Trigonal SnPtS4 from first principles

The starting structure is that of SnS2 (P6_3mc), with 1/2 of the Sn replaced by Pt in one ordered arrangement.

The geometry is from PBE+D3(BJ) (VASP, 450 eV cutoff) under symmetry constraints. Single-point runs followed with G0W0@LDA (ABINIT). Values from the machine-learned potential MACE-MPA-0+D3(BJ) follow a separate relaxation.

Computing times, on virtual CPUs of a shared server
Method | k-points | One run
PBE+D3(BJ) (VASP) | 8×8×2 | not given
GLLB-SC (GPAW) | 8×8×2 | 33 s on 2 CPUs
HSE06@PBE (GPAW) | 5×5×1 | 31 s on 2 CPUs
G0W0@LDA (ABINIT) | 4×4×1 | not given
MACE-MPA-0+D3(BJ) | n/a | under 1 s on 1 CPU
One run is the wall time to compute the 6-atom cell from scratch, at fixed geometry with those k-points, plus any analysis of its bands, orbitals and charges, which differs between methods.

The G0W0@LDA k-mesh misses a band edge, which was reached by a step of 0.44 eV along the PBE+D3(BJ) bands. Spin-orbit coupling is left out of the properties listed below, though the crystal holds Pt. The formation energy's elemental references include the S8 molecule.

The crystal is trigonal (P3m1). Its primitive cell in POSCAR format:
SnPtS4
1.0
3.6065 0 0
-1.8033 3.1234 0
0 0 10.9165
S Sn Pt
4 1 1
Direct
0.6667 0.3333 0.7369
0.3333 0.6667 0.2595
0 0 0.9852
0 0 0.518
0.6667 0.3333 0.1226
0.3333 0.6667 0.6279

Band gap (eV): PBE+D3(BJ) gives 0.71, G0W0@LDA gives 1.25
Formation energy (eV/atom): PBE+D3(BJ) gives −0.477, MACE-MPA-0+D3(BJ) gives −0.494
Volume per atom (Å³): PBE+D3(BJ) gives 20.49, MACE-MPA-0+D3(BJ) gives 20.61
Mean static permittivity: PBE+D3(BJ) gives 15.0
Bulk modulus (GPa): PBE+D3(BJ) gives 44, MACE-MPA-0+D3(BJ) gives 54
Harmonic-mean electron mass (m_e): PBE+D3(BJ) gives 0.547

In PBE+D3(BJ) the gap is indirect; the valence edge is mainly S p; the conduction edge is mainly Sn s and S p.

At 0 K, PBE+D3(BJ) finds no imaginary vibration at the zone centre.